Monoclinic CaPdGe from first principles

The starting structure is a calculated one from the Alexandria database (agm002141428).

How was it computed?
We optimised the atoms and lattice with plane-wave r2SCAN in our DFT code, keeping the symmetry. We then ran the hybrid HSE06 (our DFT code) on the result. For comparison we relaxed it with PBEsol (our DFT code).

Computing times, on virtual CPUs of a shared AMD EPYC server
Method | k-points | One run
r2SCAN (our DFT code) | 6×6×5 | 2.8 min on 2 CPUs
r2SCAN (VASP) | 6×6×5 | not given
PBEsol (our DFT code) | 6×6×5 | 2.2 min on 1 CPU
r2SCAN+rVV10 (our DFT code) | 6×6×5 | 90 s on 2 CPUs
HSE06 (our DFT code) | 6×6×5 | 4.7 min on 8 CPUs
One run is the wall time to compute the 12-atom cell from scratch, at fixed geometry with those k-points, plus any analysis of its bands, orbitals and charges, which differs between methods.

HSE06 tends to make a metal's bands too wide and its moments too large, so a GGA is often nearer to measurement. The density of states is a broadened average over interpolated bands, and can be 20% or more from the value at the Fermi level itself.

Where are the atoms?
The crystal is monoclinic (P21/c). Its primitive cell in POSCAR format:
CaPdGe
1.0
6.0206 0 -0.017
0 5.7843 0
-3.5013 0 7.1006
Ca Ge Pd
4 4 4
Direct
0.205 0.633 0.8812
0.795 0.367 0.1188
0.795 0.133 0.6188
0.205 0.867 0.3812
0.2164 0.1293 0.0427
0.7836 0.8707 0.9573
0.7836 0.6293 0.4573
0.2164 0.3707 0.5427
0.3918 0.1063 0.812
0.6082 0.8937 0.188
0.6082 0.6063 0.688
0.3918 0.3937 0.312

What is known of its stability?
At 0 K, PBEsol finds no imaginary vibration at the zone centre.

What does the calculation predict?
Property | Method and value
Formation energy (eV/atom) | r2SCAN gives −0.821, PBEsol gives −0.802
Volume per atom (Å³) | r2SCAN gives 20.58, PBEsol gives 20.00
Bulk modulus (GPa) | PBEsol gives 67
Density of states within 0.4 eV of E_F (states/eV per atom) | r2SCAN gives 0.37, HSE06 gives 0.31, PBEsol gives 0.41
Shear modulus (GPa) | PBEsol gives 29
Debye temperature from elasticity (K) | PBEsol gives 266

It has no band gap in r2SCAN, and the states at the Fermi level are mainly Ge p and Pd d. It has none in HSE06 either.